Relaxed structures: LaIrSiN

In LaIrSiN, every N atom was replaced by C, O or P. Each began in the structure of LaIrSiN, and the atoms and the lattice relaxed within its symmetry.

LaIrSiN (P4/nmm), relaxed in LDA (VASP):
{"group": "P4/nmm", "origin": 2, "cell": {"a": 3.972, "c": 8.154}, "sites": [["Ir", "2a", 0.25, 0.75, 0], ["La", "2c", 0.25, 0.25, 0.6608], ["N", "2c", 0.25, 0.25, 0.3686], ["Si", "2c", 0.25, 0.25, 0.1553]]}

LaIrSiN (P4/nmm), relaxed in LAK (VASP):
{"group": "P4/nmm", "origin": 2, "cell": {"a": 4.055, "c": 8.228}, "sites": [["Ir", "2a", 0.25, 0.75, 0], ["La", "2c", 0.25, 0.25, 0.6638], ["N", "2c", 0.25, 0.25, 0.365], ["Si", "2c", 0.25, 0.25, 0.153]]}

LaIrSiN (P4/nmm), relaxed in OFR2 (VASP):
{"group": "P4/nmm", "origin": 2, "cell": {"a": 3.999, "c": 8.194}, "sites": [["Ir", "2a", 0.25, 0.75, 0], ["La", "2c", 0.25, 0.25, 0.661], ["N", "2c", 0.25, 0.25, 0.3688], ["Si", "2c", 0.25, 0.25, 0.1543]]}

LaIrSiN (P4/nmm), relaxed in HSEsol (our DFT code):
{"group": "P4/nmm", "origin": 2, "cell": {"a": 3.976, "c": 8.15}, "sites": [["Ir", "2a", 0.25, 0.75, 0], ["La", "2c", 0.25, 0.25, 0.6619], ["N", "2c", 0.25, 0.25, 0.3664], ["Si", "2c", 0.25, 0.25, 0.1536]]}

LaIrSiC (P4/nmm), relaxed in PBEsol (our DFT code):
{"group": "P4/nmm", "origin": 2, "cell": {"a": 3.993, "c": 8.502}, "sites": [["C", "2c", 0.25, 0.25, 0.3637], ["Ir", "2a", 0.25, 0.75, 0], ["La", "2c", 0.25, 0.25, 0.6575], ["Si", "2c", 0.25, 0.25, 0.1508]]}

LaIrSiC (P4/nmm), relaxed in LDA (VASP):
{"group": "P4/nmm", "origin": 2, "cell": {"a": 3.977, "c": 8.465}, "sites": [["C", "2c", 0.25, 0.25, 0.3642], ["Ir", "2a", 0.25, 0.75, 0], ["La", "2c", 0.25, 0.25, 0.6575], ["Si", "2c", 0.25, 0.25, 0.1516]]}

LaIrSiC (P4/nmm), relaxed in LAK (VASP):
{"group": "P4/nmm", "origin": 2, "cell": {"a": 4.067, "c": 8.55}, "sites": [["C", "2c", 0.25, 0.25, 0.3589], ["Ir", "2a", 0.25, 0.75, 0], ["La", "2c", 0.25, 0.25, 0.6573], ["Si", "2c", 0.25, 0.25, 0.148]]}

LaIrSiC (P4/nmm), relaxed in OFR2 (VASP):
{"group": "P4/nmm", "origin": 2, "cell": {"a": 4.003, "c": 8.529}, "sites": [["C", "2c", 0.25, 0.25, 0.3632], ["Ir", "2a", 0.25, 0.75, 0], ["La", "2c", 0.25, 0.25, 0.6562], ["Si", "2c", 0.25, 0.25, 0.1501]]}

LaIrSiC (P4/nmm), relaxed in HSEsol (our DFT code):
{"group": "P4/nmm", "origin": 2, "cell": {"a": 3.99, "c": 8.47}, "sites": [["C", "2c", 0.25, 0.25, 0.3604], ["Ir", "2a", 0.25, 0.75, 0], ["La", "2c", 0.25, 0.25, 0.6566], ["Si", "2c", 0.25, 0.25, 0.1484]]}

LaIrSiC (P4/nmm), relaxed in HSE06 (our DFT code):
{"group": "P4/nmm", "origin": 2, "cell": {"a": 4.016, "c": 8.514}, "sites": [["C", "2c", 0.25, 0.25, 0.3595], ["Ir", "2a", 0.25, 0.75, 0], ["La", "2c", 0.25, 0.25, 0.6558], ["Si", "2c", 0.25, 0.25, 0.148]]}

LaIrSiO (P4/nmm), relaxed in PBEsol (our DFT code):
{"group": "P4/nmm", "origin": 2, "cell": {"a": 4.025, "c": 8.013}, "sites": [["Ir", "2a", 0.25, 0.75, 0], ["La", "2c", 0.25, 0.25, 0.6787], ["O", "2c", 0.25, 0.25, 0.3749], ["Si", "2c", 0.25, 0.25, 0.1565]]}

LaIrSiO (P4/nmm), relaxed in LDA (VASP):
{"group": "P4/nmm", "origin": 2, "cell": {"a": 4.006, "c": 7.978}, "sites": [["Ir", "2a", 0.25, 0.75, 0], ["La", "2c", 0.25, 0.25, 0.6766], ["O", "2c", 0.25, 0.25, 0.3753], ["Si", "2c", 0.25, 0.25, 0.1568]]}

LaIrSiO (P4/nmm), relaxed in LAK (VASP):
{"group": "P4/nmm", "origin": 2, "cell": {"a": 4.089, "c": 8.065}, "sites": [["Ir", "2a", 0.25, 0.75, 0], ["La", "2c", 0.25, 0.25, 0.6825], ["O", "2c", 0.25, 0.25, 0.3714], ["Si", "2c", 0.25, 0.25, 0.155]]}

LaIrSiO (P4/nmm), relaxed in OFR2 (VASP):
{"group": "P4/nmm", "origin": 2, "cell": {"a": 4.041, "c": 8.002}, "sites": [["Ir", "2a", 0.25, 0.75, 0], ["La", "2c", 0.25, 0.25, 0.6795], ["O", "2c", 0.25, 0.25, 0.3761], ["Si", "2c", 0.25, 0.25, 0.1562]]}

LaIrSiO (P4/nmm), relaxed in HSEsol (our DFT code):
{"group": "P4/nmm", "origin": 2, "cell": {"a": 4.016, "c": 7.959}, "sites": [["Ir", "2a", 0.25, 0.75, 0], ["La", "2c", 0.25, 0.25, 0.6824], ["O", "2c", 0.25, 0.25, 0.3746], ["Si", "2c", 0.25, 0.25, 0.1567]]}

LaIrSiO (P4/nmm), relaxed in HSE06 (our DFT code):
{"group": "P4/nmm", "origin": 2, "cell": {"a": 4.047, "c": 7.995}, "sites": [["Ir", "2a", 0.25, 0.75, 0], ["La", "2c", 0.25, 0.25, 0.6836], ["O", "2c", 0.25, 0.25, 0.3743], ["Si", "2c", 0.25, 0.25, 0.1566]]}

LaIrSiP (P4/nmm), relaxed in LDA (VASP):
{"group": "P4/nmm", "origin": 2, "cell": {"a": 4.097, "c": 9.128}, "sites": [["Ir", "2a", 0.25, 0.75, 0], ["La", "2c", 0.25, 0.25, 0.697], ["P", "2c", 0.25, 0.25, 0.3742], ["Si", "2c", 0.25, 0.25, 0.1321]]}

LaIrSiP (P4/nmm), relaxed in LAK (VASP):
{"group": "P4/nmm", "origin": 2, "cell": {"a": 4.181, "c": 9.409}, "sites": [["Ir", "2a", 0.25, 0.75, 0], ["La", "2c", 0.25, 0.25, 0.6997], ["P", "2c", 0.25, 0.25, 0.3644], ["Si", "2c", 0.25, 0.25, 0.1272]]}

LaIrSiP (P4/nmm), relaxed in HSEsol (our DFT code):
{"group": "P4/nmm", "origin": 2, "cell": {"a": 4.102, "c": 9.199}, "sites": [["Ir", "2a", 0.25, 0.75, 0], ["La", "2c", 0.25, 0.25, 0.6983], ["P", "2c", 0.25, 0.25, 0.3705], ["Si", "2c", 0.25, 0.25, 0.1293]]}
